Crystal record: Sn3CdZn2O6 (P3m1)

This crystal was modelled from Mg3CdZn2O6 (P3m1; itself made from ZnO by substitution) by replacing Mg by Sn.

Our DFT code relaxed the cell in PBEsol, with our DFT code's soft PAW datasets, plane waves to 420 eV, Gaussian smearing of 0.1 eV. That geometry also served for the hybrid HSE06 (VASP).

Computing times, on virtual CPUs of a shared AMD EPYC server
Method | k-points | One run
PBEsol (our DFT code) | 10×10×2 | 49 s on 1 CPU
r2SCAN (VASP) | 10×10×2 | not given
sX-LDA (VASP) | 6×6×1 | not given
HSE06 (VASP) | 10×10×2 | not given
One run is the wall time to compute the 12-atom cell from scratch, at fixed geometry with those k-points, plus any analysis of its bands, orbitals and charges, which differs between methods. HSE06 (VASP) takes its exact exchange from every second k-point along each axis.

An atom moved by 1.1 Å as the cell relaxed, so its bonds may not be those that it was built with. The cell's proportions changed by 23% as it relaxed. A machine-learned potential finds that this structure, once disturbed, distorts and gains at least 116 meV per atom. HSE06 tends to make a metal's bands too wide and its moments too large, so a GGA is often nearer to measurement. The density of states is a broadened average over interpolated bands, and can be 20% or more from the value at the Fermi level itself.

data_Sn3CdZn2O6
_symmetry_space_group_name_H-M 'P3m1'
_symmetry_Int_Tables_number 156
_cell_length_a 3.32
_cell_length_b 3.32
_cell_length_c 19.566
_cell_angle_alpha 90
_cell_angle_beta 90
_cell_angle_gamma 120
loop_
_atom_site_label
_atom_site_fract_x
_atom_site_fract_y
_atom_site_fract_z
O1 0.6667 0.3333 0.2878
O2 0.3333 0.6667 0.1592
O3 0.6667 0.3333 0.5794
O4 0.3333 0.6667 0.4501
O5 0.6667 0.3333 0.9832
O6 0.3333 0.6667 0.7815
Sn1 0.3333 0.6667 0.0387
Sn2 0.6667 0.3333 0.8382
Sn3 0.3333 0.6667 0.6409
Zn1 0.6667 0.3333 0.1884
Zn2 0.6667 0.3333 0.4771
Cd1 0.3333 0.6667 0.3361

Method | Formation energy (eV/atom) | Volume per atom (Å³) | Density of states within 0.4 eV of E_F (states/eV per atom)
PBEsol | −1.087 | 15.56 | 0.18
HSE06 | n/a | n/a | 0.12

It has no band gap in PBEsol. It has none in HSE06 either. MS0 in the program VASP has no result, as its relaxation didn't settle in 14 steps. The machine-learned potential SevenNet-l3i5 has no result, as it relaxes the crystal to another structure.